Relaxed structures: TcN

In TcN, every Tc atom was replaced by Nb or Ta. Each began in the structure of TcN, and the atoms and the lattice relaxed within its symmetry.

TcN (P63/mmc), unstable to distortion according to a learned potential, relaxed in r2SCAN (VASP):
{"group": "P6_3/mmc", "cell": {"a": 2.797, "c": 5.655}, "sites": [["N", "2c", "1/3", "2/3", 0.25], ["Tc", "2a", 0, 0, 0]]}

TcN (P63/mmc), unstable to distortion according to a learned potential, relaxed in PBEsol (VASP):
{"group": "P6_3/mmc", "cell": {"a": 2.766, "c": 5.656}, "sites": [["N", "2c", "1/3", "2/3", 0.25], ["Tc", "2a", 0, 0, 0]]}

TcN (P63/mmc), unstable to distortion according to a learned potential, relaxed in r2SCAN+rVV10 (VASP):
{"group": "P6_3/mmc", "cell": {"a": 2.786, "c": 5.686}, "sites": [["N", "2c", "1/3", "2/3", 0.25], ["Tc", "2a", 0, 0, 0]]}

TcN (P63/mmc), unstable to distortion according to a learned potential, relaxed in optB88-vdW (CP2K):
{"group": "P6_3/mmc", "cell": {"a": 2.813, "c": 5.716}, "sites": [["N", "2c", "1/3", "2/3", 0.25], ["Tc", "2a", 0, 0, 0]]}

NbN (P63/mmc), relaxed in optB88-vdW (CP2K):
{"group": "P6_3/mmc", "cell": {"a": 2.939, "c": 5.866}, "sites": [["N", "2c", "1/3", "2/3", 0.25], ["Nb", "2a", 0, 0, 0]]}

TaN (P63/mmc), relaxed in r2SCAN (VASP):
{"group": "P6_3/mmc", "cell": {"a": 2.907, "c": 5.901}, "sites": [["N", "2c", "1/3", "2/3", 0.25], ["Ta", "2a", 0, 0, 0]]}

TaN (P63/mmc), relaxed in r2SCAN+rVV10 (VASP):
{"group": "P6_3/mmc", "cell": {"a": 2.902, "c": 5.896}, "sites": [["N", "2c", "1/3", "2/3", 0.25], ["Ta", "2a", 0, 0, 0]]}

TaN (P63/mmc), relaxed in optB88-vdW (CP2K):
{"group": "P6_3/mmc", "cell": {"a": 2.911, "c": 5.89}, "sites": [["N", "2c", "1/3", "2/3", 0.25], ["Ta", "2a", 0, 0, 0]]}

TaN (P63/mmc), held on the lattice of TcN, relaxed in r2SCAN (VASP):
{"group": "P6_3/mmc", "cell": {"a": 2.797, "c": 5.655}, "sites": [["N", "2c", "1/3", "2/3", 0.25], ["Ta", "2a", 0, 0, 0]]}

TaN (P63/mmc), held on the lattice of TcN, relaxed in PBEsol (VASP):
{"group": "P6_3/mmc", "cell": {"a": 2.766, "c": 5.656}, "sites": [["N", "2c", "1/3", "2/3", 0.25], ["Ta", "2a", 0, 0, 0]]}

TaN (P63/mmc), held on the lattice of TcN, relaxed in r2SCAN+rVV10 (VASP):
{"group": "P6_3/mmc", "cell": {"a": 2.786, "c": 5.686}, "sites": [["N", "2c", "1/3", "2/3", 0.25], ["Ta", "2a", 0, 0, 0]]}

TaN (P63/mmc), held on the lattice of TcN, relaxed in optB88-vdW (CP2K):
{"group": "P6_3/mmc", "cell": {"a": 2.813, "c": 5.716}, "sites": [["N", "2c", "1/3", "2/3", 0.25], ["Ta", "2a", 0, 0, 0]]}
